Fe2Co2Ni (C2/m)

The starting structure is that of Fe (Fm-3m), with 2/5 of the Fe replaced by Co and 1/5 of the Fe replaced by Ni in one ordered arrangement.

How was it computed?
The geometry is from PBE (VASP, 450 eV cutoff) under symmetry constraints. Values from the machine-learned potential PET-OMat-S follow a separate relaxation.

Computing times, on virtual CPUs of a shared server
Method | k-points | One run
PBE (VASP) | 15×15×15 | 4.9 min on 16 CPUs
PET-OMat-S | n/a | under 1 s on 1 CPU
One run is the wall time to compute the 5-atom cell from scratch, at fixed geometry with those k-points, plus any analysis of its bands, orbitals and charges, which differs between methods.

The density of states is a broadened average over interpolated bands, and can be 20% or more from the value at the Fermi level itself. Bulk Fe2Co2Ni was computed with parallel spins. At its relaxed geometry under PBE, one antiparallel start ends about 130 meV per magnetic atom higher, and no other order was tried.

Where are the atoms?
The crystal is monoclinic (C2/m). Its primitive cell in JSON:
{"lattice_angstrom": [[0.0, -2.4928, 0.0], [-4.1439, 1.2464, -0.0632], [-1.2117, 1.2464, -5.4723]], "species": ["Fe", "Fe", "Co", "Co", "Ni"], "fractional": [[0.4049, 0.7047, 0.105], [0.5951, 0.2953, 0.895], [0.2077, 0.1079, 0.3075], [0.7923, 0.8921, 0.6925], [0.0, 0.5, 0.5]]}

What does the calculation predict?
Property | PBE | PET-OMat-S
Formation energy (eV/atom) | 0.013 | 0.014
Spin moment per atom (μB) | 1.83 | n/a
Volume per atom (Å³) | 11.27 | 11.21
Density of states at E_F (states/eV per atom) | 0.94 | n/a

It has no band gap in PBE, and the states at the Fermi level are mainly Co d and Fe d.

What has been measured?
A sample of this composition has been made, with a cell that fits Im-3m (Pikula et al., 2007).

What is known of its stability?
At 0 K, PET-OMat-S finds almost no stiffness against one strain.